Relaxed structures: TiRhCl6

Sheets with different numbers of (001) layers were taken from layered TiRhCl6, stacked as in the bulk. Indices refer to the conventional cell of the ordered crystal (C2). Each sheet stands free in vacuum, and its atoms and in-plane lattice relaxed.

TiRhCl6 (C2), spin-polarized, relaxed in PBE+D3(BJ) (VASP):
{"group": "C2", "cell": {"a": 5.971, "b": 10.118, "c": 6.109, "beta": 107.45}, "sites": [["Cl", "4c", 0.2439, 0.6704, 0.2238], ["Cl", "4c", 0.2449, 0.9974, 0.2576], ["Cl", "4c", 0.2495, 0.8275, 0.7701], ["Rh", "2a", 0, 0.1574, 0], ["Ti", "2a", 0, 0.852, 0]]}

A sheet of TiRhCl6 (C2), 1 layer, spin-polarized, relaxed in PBE+D3(BJ) (VASP) (doubtful: the cell's symmetry or starting geometry may have kept it from a lower structure):
8
Lattice="6.0566 -0.0575 0 -2.9785 5.2739 0 0 0 16.0092" pbc="T T F"
Cl 2.617 0.745 6.638
Cl -0.614 2.607 6.638
Cl 2.614 4.473 6.638
Rh 4.551 0.831 8.005
Ti -1.473 4.385 8.005
Cl 0.426 0.765 9.371
Cl 3.691 2.566 9.371
Cl 0.5 4.494 9.371

A sheet of TiRhCl6 (C2), 2 layers, spin-polarized, relaxed in PBE+D3(BJ) (VASP):
16
Lattice="5.8729 0.0029 0 -2.8369 5.1423 0 0 0 21.8236" pbc="T T F"
Cl 2.582 4.307 6.457
Cl 2.495 0.783 6.63
Cl -0.477 2.569 6.669
Rh 4.515 0.835 7.974
Ti -1.535 4.402 7.978
Cl 3.576 2.642 9.317
Cl 0.575 4.377 9.281
Cl 0.531 0.866 9.476
Cl 1.598 2.675 12.348
Cl 4.418 0.942 12.542
Cl -1.321 4.293 12.507
Ti 3.377 2.776 13.845
Rh 0.714 4.344 13.849
Cl 2.62 0.995 15.193
Cl -0.38 2.734 15.155
Cl 2.614 4.36 15.366
